Relaxed structures: TaWS2Se2

One point defect at a time was put into TaWS2Se2: S vacancy; S-on-Se antisite; Ta vacancy. The perfect cell has 24 atoms. Its lattice was held, and the atoms relaxed.

A neutral S vacancy in TaWS2Se2 (P-6m2), 24-atom cell, relaxed in PBE+D3(BJ) (GPAW):
{"group": "P3m1", "cell": {"a": 6.564, "c": 12.402}, "sites": [["S", "1a", 0, 0, 0.879], ["S", "3d", 0.0028, 0.5014, 0.1229], ["S", "3d", 0.5031, 0.0062, 0.8771], ["Se", "1b", "1/3", "2/3", 0.3596], ["Se", "1b", "1/3", "2/3", 0.6398], ["Se", "3d", 0.3332, 0.1666, 0.6393], ["Se", "3d", 0.3335, 0.1667, 0.3599], ["Ta", "1a", 0, 0, 0.4997], ["Ta", "3d", 0.0007, 0.5004, 0.5], ["W", "1b", "1/3", "2/3", 0.9992], ["W", "3d", 0.3288, 0.1644, 0.0006]]}

A neutral S-on-Se antisite in TaWS2Se2 (P-6m2), 24-atom cell, relaxed in PBE+D3(BJ) (GPAW):
{"group": "P3m1", "cell": {"a": 6.564, "c": 12.402}, "sites": [["S", "1a", 0, 0, 0.6271], ["S", "1c", "2/3", "1/3", 0.123], ["S", "1c", "2/3", "1/3", 0.8762], ["S", "3d", 0.1664, 0.3328, 0.876], ["S", "3d", 0.1668, 0.3335, 0.1231], ["Se", "1a", 0, 0, 0.3602], ["Se", "3d", 0.0001, 0.5001, 0.6415], ["Se", "3d", 0.0002, 0.5001, 0.3621], ["Ta", "1c", "2/3", "1/3", 0.5018], ["Ta", "3d", 0.1654, 0.3309, 0.5019], ["W", "1a", 0, 0, 0.9997], ["W", "3d", 0.0001, 0.5001, 0.9995]]}

A neutral Ta vacancy in TaWS2Se2 (P-6m2), 24-atom cell, relaxed in PBE+D3(BJ) (GPAW):
{"group": "P-6m2", "cell": {"a": 6.564, "c": 12.402}, "sites": [["S", "2g", 0, 0, 0.1231], ["S", "6n", 0.0003, 0.5002, 0.1234], ["Se", "2h", "1/3", "2/3", 0.3653], ["Se", "6n", 0.3305, 0.1652, 0.3604], ["Ta", "3k", 0.5065, 0.013, 0.5], ["W", "1c", "1/3", "2/3", 0], ["W", "3j", 0.3336, 0.1668, 0]]}
